Relaxed structures: RbSbS2

Films of RbSbS2 were cut with (001) or (010) faces. Each has the bulk's composition, and bare surfaces. The in-plane lattice was held at the bulk's, and all atoms relaxed.

The (001) surface of RbSbS2 (P-1), 11.5 Å film, relaxed in HSE06:
16
Lattice="6.6654 -0.0154 0 -1.6203 6.4305 0 0 0 22.6617" pbc="T T F"
Rb 5.363 0.835 6.469
S 3.982 3.893 6.52
Sb 1.938 3.163 7.378
S 2.243 0.754 7.621
Rb 5.365 4.608 9.439
S 5.222 1.164 9.829
S 2.224 3.466 9.879
Sb 2.857 1.113 10.236
Sb 5.851 1.819 12.426
S 3.485 1.767 12.833
S 4.863 5.895 12.783
Rb 1.722 4.754 13.223
S -0.201 2.192 15.04
Sb -1.516 6.215 15.284
S 3.105 5.469 16.142
Rb 3.344 2.097 16.192

The (001) surface of RbSbS2 (P-1), 11.5 Å film, relaxed in PBEsol:
16
Lattice="6.4284 -0.0002 0 -1.5484 6.301 0 0 0 22.6617" pbc="T T F"
Rb 5.122 0.798 6.519
S 3.819 3.807 6.562
Sb 1.759 3.102 7.425
S 2.058 0.675 7.68
Rb 5.13 4.509 9.468
S 5.048 1.14 9.816
S 2.034 3.441 9.942
Sb 2.677 1.071 10.298
Sb 5.728 1.823 12.364
S 4.822 5.754 12.72
S 3.356 1.753 12.846
Rb 1.726 4.685 13.194
S -0.082 2.219 14.982
Sb -1.331 6.093 15.237
Rb 3.282 2.095 16.142
S 3.037 5.387 16.1

The (001) surface of RbSbS2 (P-1), 11.5 Å film, relaxed in r2SCAN:
16
Lattice="6.5624 -0.0075 0 -1.5878 6.3791 0 0 0 22.6617" pbc="T T F"
Rb 5.289 0.83 6.466
S 3.908 3.867 6.525
Sb 1.854 3.147 7.377
S 2.158 0.721 7.626
Rb 5.288 4.575 9.458
S 5.149 1.152 9.814
S 2.14 3.465 9.897
Sb 2.778 1.096 10.254
Sb 5.799 1.823 12.408
S 3.428 1.767 12.848
S 4.849 5.833 12.765
Rb 1.7 4.723 13.204
S -0.144 2.205 15.036
Sb -1.428 6.159 15.285
S 3.08 5.431 16.137
Rb 3.288 2.089 16.196

The (010) surface of RbSbS2 (P-1), 9.2 Å film, relaxed in HSE06:
24
Lattice="12.1957 0.0561 0 -1.036 6.5847 0 0 0 20.6113" pbc="T T F"
S 3.408 6.272 6.03
S -0.663 5.848 6.488
Rb 4.83 3.155 6.763
Rb 8.879 0.403 7.176
Sb 11.214 3.596 7.21
S 1.573 3.322 7.434
S 8.169 3.76 7.456
Sb 1.716 5.796 7.523
S 11.001 3.738 9.617
Rb 0.189 0.404 9.84
Sb 8.299 3.864 9.866
S 5.433 4.124 10.222
S 8.288 6.225 10.39
Sb 5.423 6.484 10.746
Rb 2.373 3.304 10.772
S 3.756 0.026 10.994
Sb -0.19 4.497 13.088
S 0.989 0.386 13.177
S 5.553 6.589 13.155
Sb 3.543 0.168 13.402
Rb 5.878 3.361 13.435
Rb 9.928 0.609 13.849
S 2.189 4.444 14.124
S 10.313 4.077 14.581

The (010) surface of RbSbS2 (P-1), 9.2 Å film, relaxed in PBEsol:
24
Lattice="12.0577 0 0 -1.0533 6.3415 0 0 0 20.6113" pbc="T T F"
S 3.454 5.857 6.19
S -0.759 5.496 6.56
Rb 4.754 2.822 6.991
Rb 8.893 0.135 7.114
Sb 10.981 3.228 7.396
S 1.538 2.956 7.583
S 8.081 3.347 7.607
Sb 1.682 5.431 7.626
Rb 0.214 0.403 9.767
S 10.869 3.506 9.819
Sb 8.142 3.579 10.032
S 5.362 3.902 10.23
S 8.159 5.996 10.381
Sb 5.379 6.319 10.579
S 3.706 0.051 10.792
Rb 2.302 3.154 10.844
S 6.493 0.21 13.004
S 0.979 0.601 13.029
Sb -0.219 4.468 12.985
Sb 3.593 0.329 13.216
Rb 5.681 3.422 13.498
Rb 9.82 0.735 13.621
S 2.223 4.402 14.051
S 10.067 4.041 14.422

The (010) surface of RbSbS2 (P-1), 9.2 Å film, relaxed in r2SCAN:
24
Lattice="12.1907 0.0272 0 -1.0507 6.4778 0 0 0 20.6113" pbc="T T F"
S 3.418 5.915 6.077
S -0.734 5.537 6.504
Rb 4.798 2.831 6.959
Rb 8.922 0.174 7.086
Sb 11.121 3.291 7.332
S 1.528 2.989 7.508
Sb 1.693 5.473 7.549
S 8.136 3.463 7.579
S 10.978 3.572 9.743
Rb 0.247 0.381 9.769
Sb 8.247 3.705 9.993
S 5.409 4.035 10.247
S 8.284 6.11 10.364
Sb 5.446 6.441 10.618
Rb 2.305 3.259 10.842
S 3.765 0.095 10.868
S 6.607 0.204 13.032
S 1.025 0.651 13.104
Sb -0.191 4.645 13.062
Sb 3.623 0.376 13.279
Rb 5.821 3.493 13.525
Rb 9.945 0.837 13.653
S 2.236 4.581 14.108
S 10.274 4.231 14.535
